Relaxed structures: Pt3Cd3Sn2

In Pt3Cd3Sn2, every Sn atom was replaced by Ge or Pb. Each began in the structure of Pt3Cd3Sn2, and the atoms and the lattice relaxed within its symmetry.

Pt3Cd3Sn2 (Pmm2), unstable to distortion according to a learned potential, relaxed in PBEsol (VASP):
{"group": "Pmm2", "cell": {"a": 4.282, "b": 6.039, "c": 5.936}, "sites": [["Cd", "1b", 0, 0.5, 0.2584], ["Cd", "2g", 0, 0.2405, 0.8584], ["Pt", "1c", 0.5, 0, 0.6719], ["Pt", "2h", 0.5, 0.23, 0.1875], ["Sn", "1a", 0, 0, 0.3733], ["Sn", "1d", 0.5, 0.5, 0.6047]]}

Pt3Cd3Pb2 (Pmm2), held on the lattice of Pt3Cd3Sn2, relaxed in PBEsol (VASP):
{"group": "Pmm2", "cell": {"a": 4.283, "b": 6.039, "c": 5.935}, "sites": [["Cd", "1b", 0, 0.5, 0.2591], ["Cd", "2g", 0, 0.2433, 0.8615], ["Pb", "1a", 0, 0, 0.382], ["Pb", "1d", 0.5, 0.5, 0.6067], ["Pt", "1c", 0.5, 0, 0.7125], ["Pt", "2h", 0.5, 0.2331, 0.1584]]}
